Relaxed structures from a DFT study of interstitial B in Y3Al5O12 (Ia-3d)

They can include metastable forms and reference structures, such as a clean host or a free molecule. Learned potentials proposed many of the starting structures, and made any amorphous part.

A periodic cell (Al20BO48Y12, charge +3), relaxed in r2SCAN:
81
Lattice="6.0052 6.0052 -6.0052 6.0052 6.0052 6.0052 6.0052 -6.0052 -6.0052" pbc="T T T"
O 11.39 0.885 -9.975
B 10.361 1.842 -9.554
Al 10.504 -0.296 -8.888
O 10.784 3.114 -8.819
O 13.308 2.403 -8.651
O 9.466 1.167 -8.588
Al 12.066 2.891 -7.511
O 8.41 3.373 -7.169
O 7.836 -0.339 -6.63
O 11.401 1.735 -6.384
O 12.559 4.192 -6.443
O 6.61 -4.2 -6.338
Al 9.068 -1.471 -6.037
Al 8.991 4.537 -5.954
Y 15.003 4.484 -6.01
Al 11.993 5.975 -6.025
Y 8.997 1.51 -5.883
O 6.614 1.802 -5.614
O 10.254 -0.356 -5.39
O 7.756 5.691 -5.353
O 13.783 6.337 -5.416
O 8.514 -2.602 -4.798
O 14.386 2.621 -4.797
O 9.611 3.399 -4.763
Y 6.354 -2.796 -4.587
Al 6.045 3.03 -4.478
Y 12.003 3.001 -4.508
O 6.401 -0.585 -4.199
O 12.397 0.618 -4.215
O 11.636 5.387 -4.23
O 8.653 1.224 -3.588
O 15.335 4.723 -3.629
O 9.405 7.224 -3.607
O 4.806 2.427 -3.366
O 7.253 3.619 -3.339
O 13.197 8.426 -3.327
Y 4.535 0.187 -3.058
Al 7.535 0.011 -2.967
Y 10.525 -0.012 -3.013
Al 9.032 3.017 -2.978
Al 14.975 2.993 -3.002
Y 7.561 6.02 -2.971
Al 10.52 6.004 -3.003
Y 13.47 5.968 -3.035
Al 9.075 9.008 -2.975
O 10.793 2.386 -2.631
O 13.207 3.614 -2.627
O 8.656 -1.212 -2.378
O 2.637 1.252 -2.383
O 9.386 4.807 -2.363
O 6.378 0.625 -1.786
O 11.657 6.613 -1.794
O 5.711 5.311 -1.749
Y 6.068 2.98 -1.463
Al 11.991 3.001 -1.506
Y 11.95 8.991 -1.452
O 8.455 2.649 -1.16
O 3.64 3.404 -1.243
O 9.647 8.639 -1.19
O 4.199 -0.39 -0.657
O 10.263 0.361 -0.584
O 7.819 6.361 -0.602
O 11.415 4.232 -0.357
Al 8.992 1.435 -0.031
Y 3.065 1.515 -0.006
Y 9.04 4.533 -0.008
Al 6.04 5.987 0.045
Al 12.022 6.043 -0.025
Al 9.018 7.507 0.01
O 5.401 1.775 0.381
O 6.66 4.205 0.421
O 11.444 10.298 0.439
O 10.248 6.391 0.611
O 9.611 2.449 1.345
Al 5.98 3.001 1.516
O 8.708 4.848 2.415
O 4.804 3.618 2.665
Al 7.524 6.058 2.994
Al 8.745 3.211 3.099
O 6.423 5.385 4.193
Al 6.046 6.003 5.885

A periodic cell (Al20BO48Y12, charge +1), relaxed in r2SCAN:
81
Lattice="6.0052 6.0052 -6.0052 6.0052 6.0052 6.0052 6.0052 -6.0052 -6.0052" pbc="T T T"
O 11.685 0.444 -10.388
Al 10.547 -0.015 -9.03
O 13.242 2.435 -8.533
O 9.452 1.236 -8.442
Al 11.994 3.036 -7.456
O 8.413 3.397 -7.227
O 7.831 -0.325 -6.62
O 6.45 -4.378 -6.329
O 11.398 1.824 -6.332
O 12.603 4.246 -6.333
Al 9.043 -1.449 -6.025
Al 6.043 0.015 -5.989
Al 12.029 0.037 -5.992
Y 9.02 1.547 -5.999
Al 8.988 4.543 -6.022
Y 14.907 4.473 -6.033
Al 12.026 6.025 -5.97
O 6.641 1.792 -5.627
O 7.63 5.682 -5.561
O 10.25 -0.325 -5.415
O 13.807 6.387 -5.373
B 6.96 -5.043 -5.048
O 8.443 -2.526 -4.776
O 14.409 2.635 -4.764
O 9.574 3.447 -4.772
Al 6.009 2.988 -4.499
Y 12.018 3.015 -4.462
Y 6.116 -2.846 -4.417
O 6.398 -0.554 -4.201
O 12.391 0.633 -4.213
O 11.687 5.392 -4.184
O 8.641 1.243 -3.607
O 15.407 4.785 -3.6
O 9.484 7.235 -3.571
O 4.801 2.394 -3.355
O 7.218 3.655 -3.39
O 13.253 8.404 -3.372
Y 10.479 -0.028 -3.11
Al 3.032 -2.991 -3.011
Y 4.507 0.034 -2.97
Al 7.516 0.037 -2.974
Al 3.014 2.995 -2.975
Al 9.001 3.033 -2.995
Al 10.562 5.988 -2.974
Y 13.556 6.011 -2.993
Y 7.594 6.113 -2.852
O 4.813 -2.348 -2.61
O 10.79 2.407 -2.611
O 13.247 3.569 -2.561
O 8.619 -1.217 -2.4
O 2.618 1.213 -2.352
O 9.401 4.812 -2.352
O 6.381 0.62 -1.757
O 5.668 5.463 -1.79
O 11.683 6.597 -1.763
Y 6.04 3.038 -1.502
Al 11.996 2.981 -1.465
Y 11.984 8.903 -1.533
O 8.402 2.653 -1.209
O 3.657 3.396 -1.196
O 9.611 8.618 -1.218
O 10.116 0.316 -0.687
O 7.812 6.396 -0.557
O 4.218 -0.337 -0.544
O 11.468 4.218 -0.341
Al 11.754 11.747 -0.259
Al 8.997 1.511 0.002
Y 9.043 4.506 0.032
Al 9.037 7.514 0.036
Y 3.156 1.589 0.105
O 11.323 10.112 0.315
O 5.451 1.808 0.389
O 6.624 4.249 0.374
O 10.256 6.381 0.617
O 9.661 2.62 1.212
Al 6.042 3.033 1.509
O 8.658 4.8 2.394
O 4.789 3.606 2.613
Al 3.016 3.015 3.015
Al 7.514 6.008 2.988
O 6.323 5.318 4.108

A periodic cell (Al20BO48Y12, charge -1), relaxed in r2SCAN:
81
Lattice="6.0052 6.0052 -6.0052 6.0052 6.0052 6.0052 6.0052 -6.0052 -6.0052" pbc="T T T"
O 11.632 0.594 -10.256
Al 10.473 -0.032 -9.089
Al 9.027 2.952 -8.989
Al 15.009 3.012 -8.985
O 13.239 2.409 -8.674
O 9.344 1.165 -8.476
Al 12.021 3.033 -7.563
O 8.413 3.322 -7.191
O 7.767 -0.353 -6.612
O 11.243 1.833 -6.596
O 6.632 -4.256 -6.385
O 12.66 4.22 -6.422
Al 11.884 0.012 -6.213
Al 8.948 -1.502 -6.004
Y 8.998 1.482 -5.973
Al 9.01 4.475 -5.992
Y 14.99 4.472 -5.999
Al 12.029 5.99 -6.013
O 6.579 1.776 -5.626
O 10.171 -0.393 -5.45
O 7.81 5.63 -5.406
O 13.799 6.362 -5.408
O 8.398 -2.641 -4.783
O 14.144 2.446 -4.761
O 9.534 3.368 -4.743
O 12.087 0.824 -4.643
Y 6.009 -3.017 -4.547
Al 5.981 2.996 -4.51
Y 11.844 3.109 -4.51
O 6.419 -0.609 -4.231
O 11.612 5.436 -4.203
O 15.37 4.718 -3.663
O 8.651 1.212 -3.584
O 9.381 7.222 -3.558
O 4.731 2.404 -3.421
O 7.186 3.585 -3.361
O 13.217 8.406 -3.377
Y 10.598 0.06 -3.059
Y 4.554 -0.04 -3.034
Al 7.541 -0.015 -3
Al 8.973 3.003 -2.959
Y 7.498 5.991 -3.028
Al 10.492 5.997 -2.958
Y 13.494 5.966 -3.008
Al 2.989 2.98 -2.87
O 4.827 -2.398 -2.706
O 10.735 2.436 -2.584
O 13.274 3.7 -2.551
O 8.682 -1.212 -2.397
O 9.348 4.789 -2.38
O 2.958 1.187 -2.048
O 5.585 5.345 -1.884
O 6.388 0.599 -1.799
O 11.638 6.61 -1.78
Al 12.046 2.95 -1.533
Y 5.973 2.978 -1.513
Y 12.01 8.991 -1.502
O 8.351 2.64 -1.187
O 3.642 3.415 -1.175
O 9.571 8.605 -1.15
O 7.721 6.36 -0.756
O 10.214 0.352 -0.613
O 4.285 -0.477 -0.539
O 11.432 4.183 -0.379
Al 9.004 1.492 -0.016
Al 12.005 5.977 -0.019
Al 8.936 7.405 -0.002
Y 3.098 1.488 0.107
Y 8.908 4.507 0.098
O 5.426 1.782 0.372
O 6.559 4.245 0.352
O 11.411 10.221 0.365
O 10.216 6.322 0.565
O 9.598 2.617 1.203
Al 6.006 3.019 1.505
B 7.331 7.244 1.897
O 4.783 3.588 2.643
O 8.705 4.702 2.56
Al 7.756 6.022 3.305
O 6.412 5.346 4.234
Al 6.006 5.992 5.992

A periodic cell (Al20BO48Y12, atomic moments summing to 0.6 μB), relaxed in r2SCAN:
81
Lattice="6.0052 6.0052 -6.0052 6.0052 6.0052 6.0052 6.0052 -6.0052 -6.0052" pbc="T T T"
O 11.628 0.592 -10.255
Al 10.469 -0.036 -9.086
Al 9.034 2.956 -8.998
Al 15.008 3.014 -8.995
O 13.244 2.404 -8.665
O 9.344 1.166 -8.466
Al 12.028 3.032 -7.557
O 8.409 3.338 -7.201
O 7.761 -0.365 -6.629
O 11.243 1.849 -6.569
O 6.622 -4.249 -6.395
O 12.671 4.211 -6.393
Al 11.878 0.018 -6.195
Al 8.95 -1.501 -6.002
Y 8.979 1.485 -5.991
Al 9.007 4.48 -5.993
Y 15.013 4.5 -6.004
O 6.585 1.778 -5.633
O 10.165 -0.38 -5.448
O 7.81 5.636 -5.409
O 13.804 6.359 -5.4
O 8.397 -2.638 -4.78
O 9.54 3.364 -4.751
O 14.137 2.348 -4.748
O 12.07 0.857 -4.605
Y 6.012 -3.021 -4.542
Al 5.985 2.997 -4.512
Y 11.802 3.146 -4.535
O 6.418 -0.605 -4.236
O 11.62 5.431 -4.197
O 15.353 4.713 -3.663
O 8.655 1.209 -3.591
O 9.38 7.224 -3.556
O 4.74 2.406 -3.415
O 7.191 3.585 -3.362
O 13.22 8.404 -3.375
Y 10.574 0.03 -3.05
Y 4.571 -0.046 -3.024
Al 7.538 -0.01 -3.005
Al 8.974 2.994 -2.962
Y 7.495 5.989 -3.028
Al 10.491 5.999 -2.96
Y 13.494 5.979 -3
Al 3.005 2.973 -2.87
O 4.833 -2.396 -2.7
O 10.754 2.418 -2.604
O 13.249 3.637 -2.612
O 8.678 -1.209 -2.397
O 9.354 4.783 -2.382
O 2.955 1.176 -2.057
O 5.585 5.357 -1.874
O 6.394 0.595 -1.793
O 11.631 6.615 -1.777
Y 5.976 2.988 -1.508
Al 12.027 2.97 -1.522
Y 12.016 8.995 -1.504
O 8.36 2.636 -1.19
O 3.632 3.416 -1.178
O 9.582 8.637 -1.157
O 7.727 6.356 -0.721
O 10.209 0.348 -0.62
O 4.293 -0.478 -0.533
O 11.419 4.194 -0.378
Al 8.967 7.417 -0.057
Al 6.031 -0.002 -0.004
Al 9.004 1.491 -0.01
Al 11.998 5.982 -0.014
Y 3.101 1.494 0.108
Y 8.931 4.497 0.077
O 5.428 1.786 0.374
O 6.559 4.257 0.359
O 11.404 10.223 0.366
O 10.202 6.333 0.575
O 9.606 2.616 1.202
Al 6.009 3.024 1.506
B 7.327 7.197 1.892
O 8.716 4.712 2.535
O 4.784 3.6 2.643
Al 7.765 5.985 3.333
O 6.392 5.357 4.235
Al 6.005 5.999 5.998

A periodic cell (Al20BO48Y12, charge +2, atomic moments summing to 0.7 μB), relaxed in r2SCAN:
81
Lattice="6.0052 6.0052 -6.0052 6.0052 6.0052 6.0052 6.0052 -6.0052 -6.0052" pbc="T T T"
O 11.739 0.49 -10.347
Al 10.543 -0.003 -9.01
O 13.214 2.395 -8.594
O 9.449 1.247 -8.432
Al 11.998 3.012 -7.465
O 8.401 3.409 -7.212
O 7.818 -0.325 -6.621
O 6.496 -4.338 -6.277
O 11.397 1.813 -6.332
O 12.614 4.226 -6.348
Al 9.017 -1.458 -6.02
Al 6.035 0.028 -6.003
Al 12.015 0.03 -5.979
Y 9.015 1.543 -5.996
Al 9.008 4.536 -6.011
Y 14.898 4.469 -6.038
Al 12.039 6.009 -5.977
O 6.637 1.795 -5.631
O 7.67 5.734 -5.518
O 10.232 -0.341 -5.404
O 13.806 6.383 -5.376
O 8.401 -2.587 -4.804
O 14.416 2.636 -4.761
O 9.586 3.444 -4.76
Al 6.018 2.986 -4.493
Y 12.022 3.008 -4.465
Y 6.048 -2.776 -4.408
O 6.39 -0.547 -4.203
O 12.388 0.63 -4.212
O 11.685 5.391 -4.195
O 8.642 1.246 -3.602
O 15.421 4.8 -3.612
O 9.424 7.208 -3.612
O 4.806 2.398 -3.351
O 7.228 3.671 -3.388
O 13.257 8.411 -3.371
Y 10.475 -0.031 -3.119
Al 3.024 -2.982 -2.995
Al 7.514 0.041 -2.973
Y 4.505 0.05 -2.974
Al 3.023 3.011 -2.983
Al 9.017 3.024 -2.984
Al 10.553 5.993 -2.996
Y 13.554 6.016 -3
Y 7.602 6.047 -2.779
O 4.807 -2.336 -2.597
O 10.806 2.396 -2.598
O 13.258 3.581 -2.564
O 8.612 -1.228 -2.421
O 2.62 1.223 -2.336
O 9.415 4.807 -2.339
O 6.381 0.618 -1.756
O 5.665 5.459 -1.782
O 11.67 6.608 -1.78
Y 6.056 3.032 -1.503
Al 12.007 3.003 -1.47
Y 11.979 8.893 -1.538
O 8.404 2.657 -1.201
O 3.669 3.41 -1.2
O 9.591 8.611 -1.23
O 10.12 0.326 -0.676
O 4.225 -0.341 -0.547
O 7.81 6.389 -0.55
O 11.465 4.225 -0.342
Al 8.992 1.516 0.01
Y 3.229 1.598 0.04
Y 9.037 4.504 0.049
Al 9.039 7.514 0.038
O 11.335 10.118 0.325
O 5.458 1.804 0.382
O 6.623 4.25 0.373
O 10.256 6.38 0.616
B 0.918 0.919 0.915
O 9.677 2.62 1.222
Al 6.046 3.034 1.507
O 8.662 4.806 2.396
O 4.777 3.586 2.604
Al 3.001 3.001 2.999
Al 7.52 6.017 2.985
O 6.332 5.33 4.112
Al 5.722 5.72 5.72

A periodic cell (Al20BO48Y12, charge +1), relaxed in r2SCAN:
81
Lattice="6.0052 6.0052 -6.0052 6.0052 6.0052 6.0052 6.0052 -6.0052 -6.0052" pbc="T T T"
O 11.652 0.633 -10.239
Al 10.536 -0.018 -9.042
Al 9 2.858 -8.987
Al 14.959 3 -8.949
O 13.188 2.445 -8.661
O 9.436 1.175 -8.383
Al 11.981 3.074 -7.541
O 8.433 3.409 -7.268
O 7.826 -0.366 -6.583
O 6.641 -4.227 -6.378
O 11.394 1.85 -6.418
O 12.607 4.25 -6.389
Al 12.059 0.153 -6.137
Al 9.049 -1.509 -5.999
Al 6.048 0.014 -5.977
Y 9.035 1.499 -6.019
Al 9.027 4.517 -6.022
Y 15.016 4.529 -5.991
O 6.632 1.795 -5.612
O 10.315 -0.395 -5.452
O 7.805 5.637 -5.413
O 13.798 6.393 -5.401
O 8.415 -2.623 -4.783
O 14.415 2.645 -4.756
O 9.621 3.363 -4.822
Y 6.015 -3.002 -4.519
Al 6.025 3.008 -4.476
Y 12.014 3.035 -4.519
O 12.384 0.65 -4.276
O 6.378 -0.603 -4.206
O 11.668 5.42 -4.207
O 8.668 1.183 -3.654
O 15.402 4.778 -3.606
O 9.374 7.219 -3.602
O 7.245 3.596 -3.362
O 4.816 2.396 -3.347
O 13.206 8.123 -3.153
Y 10.497 -0.076 -3.046
Y 4.528 0.011 -2.994
Al 7.514 0.015 -3.002
Al 3.036 3.004 -3.002
Al 9.026 2.958 -3.047
Y 7.521 5.998 -3.041
Al 10.519 6.011 -3.013
Y 13.527 5.919 -2.922
O 4.722 -2.347 -2.676
O 10.823 2.383 -2.654
O 13.253 3.569 -2.632
O 9.405 4.759 -2.48
O 8.614 -1.2 -2.373
O 2.672 1.179 -2.403
O 6.366 0.635 -1.801
O 5.666 5.418 -1.823
O 11.58 6.555 -1.724
Y 6.042 3.018 -1.483
Al 12.041 2.965 -1.518
Y 11.994 9.014 -1.41
O 8.449 2.608 -1.268
O 3.629 3.358 -1.214
O 9.618 8.682 -1.15
O 7.865 6.517 -0.734
O 4.242 -0.346 -0.6
O 10.231 0.378 -0.59
O 11.481 4.203 -0.385
Y 9.243 4.56 -0.264
Al 6.029 0.017 0.008
Al 12.007 0.013 0.002
Y 3.012 1.508 0.019
Al 9.004 1.513 -0.009
Al 9.042 7.54 0.04
O 6.996 4.461 0.082
O 5.425 1.824 0.396
O 11.428 10.24 0.412
O 10.245 6.379 0.659
O 9.55 2.684 1.209
B 7.119 4.298 1.436
Al 5.91 2.766 1.789
O 8.308 4.79 2.118
O 4.683 3.515 2.773
Al 7.437 6.122 3.031
O 6.356 5.434 4.218

A periodic cell (Al20BO48Y12, charge +1), relaxed in r2SCAN:
81
Lattice="6.0052 6.0052 -6.0052 6.0052 6.0052 6.0052 6.0052 -6.0052 -6.0052" pbc="T T T"
O 11.821 0.461 -10.384
Al 10.777 -0.087 -9.091
Al 9.024 -2.941 -9.001
O 13.292 2.417 -8.696
O 10.685 3.186 -8.466
B 10.49 1.706 -8.222
O 9.106 1.42 -8.146
Al 12.196 2.976 -7.485
O 8.267 3.469 -7.187
O 7.752 -0.403 -6.563
O 11.329 1.747 -6.518
O 6.648 -4.206 -6.424
O 12.664 4.208 -6.377
Al 9.013 -1.498 -6.017
Al 9.066 4.516 -6.038
Y 15.07 4.539 -6.017
Y 8.844 1.513 -5.856
O 6.571 1.737 -5.599
O 7.892 5.665 -5.453
O 10.22 -0.34 -5.438
O 13.809 6.378 -5.408
O 8.425 -2.641 -4.81
O 14.444 2.685 -4.789
O 9.662 3.372 -4.812
Y 5.974 -3.146 -4.528
Al 6.029 3.02 -4.519
Y 12.012 3.013 -4.496
O 12.382 0.652 -4.272
O 11.666 5.405 -4.241
O 6.314 -0.699 -4.149
O 8.623 1.202 -3.581
O 15.44 4.879 -3.579
O 9.443 7.232 -3.619
O 4.812 2.442 -3.373
O 7.284 3.589 -3.427
O 13.143 8.426 -3.391
Al 7.501 -0.042 -2.996
Y 10.511 0.006 -3.021
Y 4.508 0.164 -3.034
Al 9.042 3.011 -2.997
Y 7.614 5.993 -3.049
Al 10.549 6.004 -3.015
Y 13.53 6.005 -3.001
O 10.817 2.404 -2.653
O 13.226 3.661 -2.656
O 8.653 -1.217 -2.388
O 2.628 1.278 -2.426
O 9.421 4.789 -2.404
O 6.395 0.618 -1.799
O 5.8 5.225 -1.814
O 11.66 6.582 -1.78
Y 6.08 2.995 -1.504
Al 12.024 3.022 -1.515
Y 11.952 8.962 -1.507
O 8.438 2.657 -1.211
O 3.621 3.397 -1.234
O 9.613 8.647 -1.225
O 4.28 -0.39 -0.689
O 10.248 0.398 -0.617
O 7.796 6.42 -0.61
O 11.373 4.176 -0.343
Al 6.027 0.012 -0.016
Y 3.035 1.516 -0.019
Al 9.019 1.51 0.005
Y 9.012 4.529 -0.002
Al 11.99 5.947 0.012
Al 6.014 5.966 -0.036
Al 9.021 7.532 0.005
O 5.398 1.792 0.341
O 11.433 10.2 0.317
O 6.636 4.223 0.402
O 10.225 6.386 0.607
O 9.55 2.636 1.278
Al 5.947 3.018 1.477
O 8.681 4.854 2.418
O 4.772 3.644 2.621
Al 3.03 3.018 2.967
Al 8.767 3.135 3.013
Al 7.507 6.073 2.969
O 6.378 5.428 4.153
Al 6.091 5.977 5.91

A periodic cell (Al20BO48Y12, charge -1), relaxed in r2SCAN:
81
Lattice="6.0052 6.0052 -6.0052 6.0052 6.0052 6.0052 6.0052 -6.0052 -6.0052" pbc="T T T"
O 11.633 0.726 -10.338
Al 10.413 0.134 -9.226
Al 9.013 -2.986 -8.987
Al 8.984 3.027 -8.973
Al 15.01 3.005 -8.968
O 13.24 2.408 -8.602
O 9.291 1.262 -8.44
Al 12.002 2.948 -7.46
O 8.406 3.382 -7.165
O 7.803 -0.336 -6.56
O 6.644 -4.205 -6.389
O 12.606 4.214 -6.35
O 11.42 1.804 -6.245
Al 6.01 -5.988 -6.007
Al 9.008 -1.49 -5.97
Al 6.009 0.026 -5.954
Y 9.062 1.507 -5.987
Al 9.014 4.51 -5.954
Y 14.966 4.517 -5.987
Al 11.999 6.01 -5.983
O 6.576 1.811 -5.58
O 7.796 5.647 -5.365
O 13.757 6.434 -5.407
O 10.244 -0.399 -5.331
O 8.405 -2.629 -4.76
O 9.671 3.384 -4.767
O 14.409 2.631 -4.747
Y 6.016 -2.985 -4.479
Y 12.023 3.031 -4.462
Al 5.977 3.053 -4.41
O 6.386 -0.601 -4.187
O 11.622 5.424 -4.188
O 12.404 0.608 -4.126
O 15.204 4.877 -3.717
O 8.693 1.18 -3.596
O 9.365 7.227 -3.569
O 4.756 2.273 -3.371
O 7.359 3.488 -3.411
O 13.187 8.398 -3.283
Y 4.516 0.01 -2.968
Al 7.525 0.002 -2.988
Y 10.516 -0.02 -2.963
Al 9.056 2.993 -2.992
Y 7.487 6.043 -2.991
Al 10.491 6.013 -2.963
Y 13.467 6.038 -2.961
O 5.369 4.585 -2.803
O 4.797 -2.435 -2.594
O 10.815 2.404 -2.599
O 13.23 3.629 -2.596
O 8.637 -1.221 -2.373
O 9.381 4.797 -2.359
O 2.628 1.224 -2.341
O 6.402 0.577 -1.757
B 5.533 5.381 -1.723
O 11.606 6.612 -1.733
Y 6.114 2.962 -1.467
Al 12.025 3.02 -1.474
Y 11.999 9.006 -1.422
O 8.442 2.633 -1.208
O 3.581 3.402 -1.201
O 9.613 8.645 -1.167
O 4.215 -0.364 -0.575
O 10.205 0.373 -0.6
O 7.823 6.406 -0.526
O 11.427 4.226 -0.336
Y 3.002 1.519 0.009
Al 9.006 1.515 0.018
Y 9.008 4.512 0.01
Al 9.045 7.518 0.063
Al 6.103 5.965 0.164
O 5.366 1.794 0.404
O 11.391 10.248 0.412
O 6.738 4.173 0.571
O 10.23 6.352 0.644
O 9.591 2.647 1.24
Al 5.989 2.969 1.571
O 8.665 4.801 2.476
O 4.772 3.596 2.687
Al 7.526 5.998 3.078
O 6.38 5.384 4.265

A periodic cell (Al20BO48Y12, charge -1, atomic moments summing to 1.3 μB), relaxed in r2SCAN:
81
Lattice="6.0052 6.0052 -6.0052 6.0052 6.0052 6.0052 6.0052 -6.0052 -6.0052" pbc="T T T"
O 11.618 0.767 -10.314
Al 10.374 0.086 -9.28
Al 9.007 -2.996 -8.99
Al 8.995 3.022 -8.979
O 13.238 2.406 -8.603
O 9.326 1.247 -8.46
Al 12.008 2.969 -7.465
O 8.421 3.369 -7.172
O 7.82 -0.341 -6.568
O 6.641 -4.206 -6.383
O 11.412 1.815 -6.265
O 12.605 4.218 -6.341
Al 6.005 -5.982 -5.998
Al 9.059 -1.482 -5.984
Al 6.018 0.024 -5.954
Y 9.051 1.497 -5.97
Al 9.016 4.504 -5.958
Y 14.96 4.51 -6.004
Al 11.996 6.01 -5.973
O 6.59 1.815 -5.583
O 7.783 5.631 -5.375
O 13.758 6.428 -5.405
O 10.22 -0.372 -5.23
O 8.421 -2.624 -4.769
O 14.41 2.63 -4.751
O 9.667 3.378 -4.764
Y 6.028 -2.973 -4.482
Y 12.021 3.028 -4.454
Al 5.989 3.064 -4.414
O 6.39 -0.596 -4.185
O 11.626 5.422 -4.18
O 12.398 0.623 -4.127
O 15.175 4.855 -3.739
O 8.688 1.184 -3.572
O 9.37 7.225 -3.58
O 4.77 2.298 -3.361
O 7.357 3.459 -3.384
O 13.199 8.402 -3.296
Y 4.508 0.009 -2.976
Al 7.525 0.001 -2.982
Y 10.511 -0.018 -2.954
Al 9.054 2.982 -2.98
Y 7.476 5.986 -2.998
Al 10.488 6.016 -2.959
Y 13.462 6.032 -2.951
Al 9.009 9 -2.969
O 5.438 4.679 -2.878
O 4.801 -2.416 -2.6
O 10.81 2.405 -2.592
O 13.223 3.621 -2.6
O 8.632 -1.227 -2.365
O 2.632 1.214 -2.353
O 9.378 4.795 -2.356
O 6.388 0.582 -1.759
B 5.514 5.364 -1.688
O 11.614 6.614 -1.734
Y 6.09 2.93 -1.476
Al 12.024 3.019 -1.471
Y 12.008 9.012 -1.425
O 8.432 2.636 -1.193
O 3.572 3.363 -1.208
O 9.62 8.639 -1.167
O 4.215 -0.363 -0.57
O 10.204 0.372 -0.581
O 7.834 6.401 -0.486
O 11.432 4.229 -0.336
Y 2.993 1.515 0.016
Al 9.002 1.516 0.023
Y 9.005 4.518 0.019
Al 9.056 7.514 0.068
Al 6.073 6.01 0.154
O 5.378 1.795 0.404
O 11.391 10.251 0.407
O 6.7 4.186 0.515
O 10.246 6.355 0.655
O 9.59 2.653 1.238
Al 5.995 2.982 1.564
O 8.652 4.796 2.465
O 4.784 3.59 2.695
Al 7.52 6 3.07
O 6.38 5.388 4.265

A periodic cell (Al20BO48Y12, charge -1), relaxed in r2SCAN:
81
Lattice="6.0052 6.0052 -6.0052 6.0052 6.0052 6.0052 6.0052 -6.0052 -6.0052" pbc="T T T"
O 11.675 0.608 -10.239
Al 10.528 -0.001 -9.058
Al 14.986 2.984 -8.986
O 13.197 2.471 -8.668
O 9.443 1.178 -8.362
Al 12 3.087 -7.539
O 8.431 3.431 -7.282
O 7.807 -0.373 -6.58
O 6.63 -4.219 -6.368
O 11.37 1.888 -6.422
O 12.626 4.255 -6.382
Al 12.044 0.215 -6.124
Al 9.046 -1.503 -5.999
Al 6.009 0.013 -5.985
Y 9.001 1.516 -6.035
Al 9.022 4.518 -6.027
Y 15.021 4.55 -5.997
O 6.629 1.805 -5.622
O 10.272 -0.349 -5.446
O 7.802 5.63 -5.423
O 13.78 6.389 -5.371
O 8.425 -2.626 -4.795
O 14.444 2.671 -4.775
O 9.605 3.367 -4.822
Y 5.987 -2.99 -4.519
Al 6.01 3 -4.465
Y 12.009 3.037 -4.51
O 12.39 0.78 -4.286
O 6.384 -0.593 -4.213
O 11.654 5.41 -4.196
O 8.667 1.191 -3.654
O 15.397 4.781 -3.605
O 9.347 7.193 -3.598
O 7.234 3.587 -3.351
O 4.814 2.396 -3.322
Y 10.538 -0.103 -3.102
Y 4.491 -0.003 -3.026
Al 7.519 0.019 -3.001
Al 3.03 2.977 -3.003
Al 9.026 2.961 -3.031
Y 7.512 5.979 -3.011
Al 10.499 5.995 -2.996
O 13.218 8.049 -3.042
Al 15.012 8.876 -3.015
Y 13.522 5.897 -2.901
O 10.811 2.388 -2.655
O 4.743 -2.34 -2.644
O 13.247 3.558 -2.625
O 9.391 4.746 -2.467
O 8.644 -1.203 -2.411
O 2.617 1.151 -2.431
O 6.379 0.617 -1.79
O 5.636 5.454 -1.832
O 11.556 6.541 -1.718
Al 12.021 2.96 -1.512
Y 6.083 3.066 -1.407
Y 11.996 9.05 -1.447
O 8.458 2.591 -1.261
O 3.611 3.363 -1.216
O 9.634 8.714 -1.176
O 7.862 6.59 -0.762
O 4.238 -0.358 -0.598
O 10.209 0.381 -0.573
O 11.458 4.205 -0.392
Y 9.134 4.516 -0.16
Al 6.014 0.018 0.004
Al 12 0.023 0.003
Y 3.003 1.502 0.005
Al 8.979 1.529 0.039
Al 9.06 7.564 0.012
O 6.845 4.646 0.096
O 5.374 1.779 0.409
O 11.421 10.238 0.421
O 10.25 6.425 0.649
O 9.718 2.56 1.262
B 7.252 4.151 1.377
Al 6.057 2.705 1.753
O 8.503 4.784 2.133
O 4.724 3.441 2.698
Al 7.419 6.003 2.931
O 6.342 5.455 4.228
